Tetragonal Zn3TeN4 from first principles

Zn3TeN4 was derived from Zn3WN4 (I-42m) by replacing W by Te.

Method
The geometry is from HSE06 (our DFT code, 420 eV cutoff) under symmetry constraints. Values from r2SCAN (our DFT code), r2SCAN+D3(BJ)+SOC (our DFT code) and the machine-learned potential PET-OMat-S follow a separate relaxation.

Computing times, on virtual CPUs of a shared AMD EPYC server
Method | k-points | One run
HSE06 (our DFT code) | 7×7×7 | 64 s on 4 CPUs
r2SCAN (our DFT code) | 7×7×7 | 46 s on 1 CPU
HLE17 (VASP) | 7×7×7 | not given
r2SCAN+D3(BJ)+SOC (our DFT code) | 7×7×7 | 2.3 min on 2 CPUs
HISS (our DFT code) | 4×4×4 | 58 s on 1 CPU
PET-OMat-S | n/a | under 1 s on 1 CPU
One run is the wall time to compute the 8-atom cell from scratch, at fixed geometry with those k-points, plus any analysis of its bands, orbitals and charges, which differs between methods. Semilocal runs correct the energies, forces and stresses of HISS (our DFT code) for a coarse k-mesh, and a single run's time leaves them out.

Structure
data_Zn3TeN4
_symmetry_space_group_name_H-M 'I-42m'
_symmetry_Int_Tables_number 121
_cell_length_a 4.662
_cell_length_b 4.662
_cell_length_c 9.276
_cell_angle_alpha 90
_cell_angle_beta 90
_cell_angle_gamma 90
loop_
_atom_site_label
_atom_site_fract_x
_atom_site_fract_y
_atom_site_fract_z
N1 0.2616 0.2616 0.1213
Zn1 0 0 0
Zn2 0 0.5 0.25
Te1 0 0 0.5

Zn has 4 N at 2.04 to 2.06 Å; Te has 4 N at 1.93 Å.

Stability
At 0 K, HSE06 finds no imaginary vibration at the zone centre. In HSE06 it is unstable against its elements.

Properties
Property | HSE06 | r2SCAN | r2SCAN+D3(BJ)+SOC | PET-OMat-S
Band gap (eV) | 1.71 | 0.72 | 0.75 | n/a
Formation energy (eV/atom) | 0.240 | 0.142 | 0.116 | 0.202
Volume per atom (Å³) | 12.60 | 12.55 | 12.41 | 12.98
Bulk modulus (GPa) | n/a | n/a | n/a | 129
Harmonic-mean electron mass (m_e) | n/a | 0.101 | 0.106 | n/a
Harmonic-mean hole mass (m_e) | n/a | 0.26 | 0.33 | n/a
Shear modulus (GPa) | n/a | n/a | n/a | 69

In HSE06 the gap is direct. The hybrid HISS in our DFT code disagrees on the band gap, giving 2.65 eV. Local-orbital LDA in the program SIESTA disagrees on the formation energy, giving −0.087 eV/atom.